Relaxed structures: ScAl3O6

In ScAl3O6, every Sc atom was replaced by Ga, In or Lu. Each began in the structure of ScAl3O6, and the atoms and the lattice relaxed within its symmetry.

ScAl3O6 (R3), relaxed in PBEsol (VASP):
{"group": "R3", "cell": {"a": 4.921, "c": 13.223}, "sites": [["Al", "3a", 0, 0, 0.1518], ["Al", "3a", 0, 0, 0.6456], ["Al", "3a", 0, 0, 0.851], ["O", "9b", 0.0085, 0.6902, 0.2455], ["O", "9b", 0.024, 0.3951, 0.4169], ["Sc", "3a", 0, 0, 0.3641]]}

GaAl3O6 (R3), relaxed in PBEsol (VASP):
{"group": "R3", "cell": {"a": 4.832, "c": 13.121}, "sites": [["Al", "3a", 0, 0, 0.151], ["Al", "3a", 0, 0, 0.6467], ["Al", "3a", 0, 0, 0.8521], ["Ga", "3a", 0, 0, 0.3585], ["O", "9b", 0.0042, 0.6913, 0.2472], ["O", "9b", 0.015, 0.307, 0.75]]}

InAl3O6 (R3), relaxed in PBEsol (VASP):
{"group": "R3", "cell": {"a": 4.965, "c": 13.322}, "sites": [["Al", "3a", 0, 0, 0.1531], ["Al", "3a", 0, 0, 0.645], ["Al", "3a", 0, 0, 0.8509], ["In", "3a", 0, 0, 0.3675], ["O", "9b", 0.0099, 0.6554, 0.9104], ["O", "9b", 0.024, 0.4055, 0.4174]]}

LuAl3O6 (R3), relaxed in PBEsol (VASP):
{"group": "R3", "cell": {"a": 5.001, "c": 13.23}, "sites": [["Al", "3a", 0, 0, 0.1498], ["Al", "3a", 0, 0, 0.3548], ["Al", "3a", 0, 0, 0.8472], ["Lu", "3a", 0, 0, 0.6257], ["O", "9b", 0.0244, 0.682, 0.4236], ["O", "9b", 0.0852, 0.3551, 0.9172]]}

GaAl3O6 (R3), held on the lattice of ScAl3O6, relaxed in PBEsol (VASP):
{"group": "R3", "cell": {"a": 4.921, "c": 13.223}, "sites": [["Al", "3a", 0, 0, 0.1507], ["Al", "3a", 0, 0, 0.6461], ["Al", "3a", 0, 0, 0.8523], ["Ga", "3a", 0, 0, 0.3589], ["O", "9b", 0.004, 0.6919, 0.2472], ["O", "9b", 0.014, 0.3058, 0.7501]]}

GaAl3O6 (R3), held on the lattice of ScAl3O6, relaxed in r2SCAN (VASP):
{"group": "R3", "cell": {"a": 4.913, "c": 13.217}, "sites": [["Al", "3a", 0, 0, 0.1505], ["Al", "3a", 0, 0, 0.6464], ["Al", "3a", 0, 0, 0.852], ["Ga", "3a", 0, 0, 0.3581], ["O", "9b", 0.0039, 0.6914, 0.2473], ["O", "9b", 0.0143, 0.3062, 0.7503]]}
